Relaxed structures: KAg2PS4

Biaxial strain was applied to KAg2PS4 in the (100) plane. Positive strain is tensile. The atoms and the rest of the lattice relaxed, so that the only stress is the imposed one.

KAg2PS4 (I-42m), relaxed in PBEsol (VASP):
{"group": "I-42m", "cell": {"a": 6.504, "c": 8.278}, "sites": [["Ag", "4d", 0, 0.5, 0.25], ["K", "2b", 0, 0, 0.5], ["P", "2a", 0, 0, 0], ["S", "8i", 0.1846, 0.1846, 0.8596]]}

KAg2PS4 (I-42m), +1% biaxial strain in the (100) plane, relaxed in PBEsol (VASP):
{"group": "I222", "cell": {"a": 6.431, "b": 6.569, "c": 8.361}, "sites": [["Ag", "4j", 0, 0.5, 0.2514], ["K", "2c", 0, 0, 0.5], ["P", "2a", 0, 0, 0], ["S", "8k", 0.1848, 0.1842, 0.8603]]}

KAg2PS4 (I-42m), +2% biaxial strain in the (100) plane, relaxed in PBEsol (VASP):
{"group": "I222", "cell": {"a": 6.363, "b": 6.634, "c": 8.444}, "sites": [["Ag", "4j", 0, 0.5, 0.2537], ["K", "2c", 0, 0, 0.5], ["P", "2a", 0, 0, 0], ["S", "8k", 0.1849, 0.1838, 0.861]]}

KAg2PS4 (I-42m), +3% biaxial strain in the (100) plane, relaxed in PBEsol (VASP):
{"group": "I222", "cell": {"a": 6.3, "b": 6.699, "c": 8.526}, "sites": [["Ag", "4j", 0, 0.5, 0.2563], ["K", "2c", 0, 0, 0.5], ["P", "2a", 0, 0, 0], ["S", "8k", 0.1848, 0.1833, 0.8616]]}

KAg2PS4 (I-42m), +3% biaxial strain in the (100) plane, other dimensions held, relaxed in PBEsol (VASP):
{"group": "I222", "cell": {"a": 6.504, "b": 6.699, "c": 8.526}, "sites": [["Ag", "4j", 0, 0.5, 0.2638], ["K", "2c", 0, 0, 0.5], ["P", "2a", 0, 0, 0], ["S", "8k", 0.1823, 0.1816, 0.861]]}
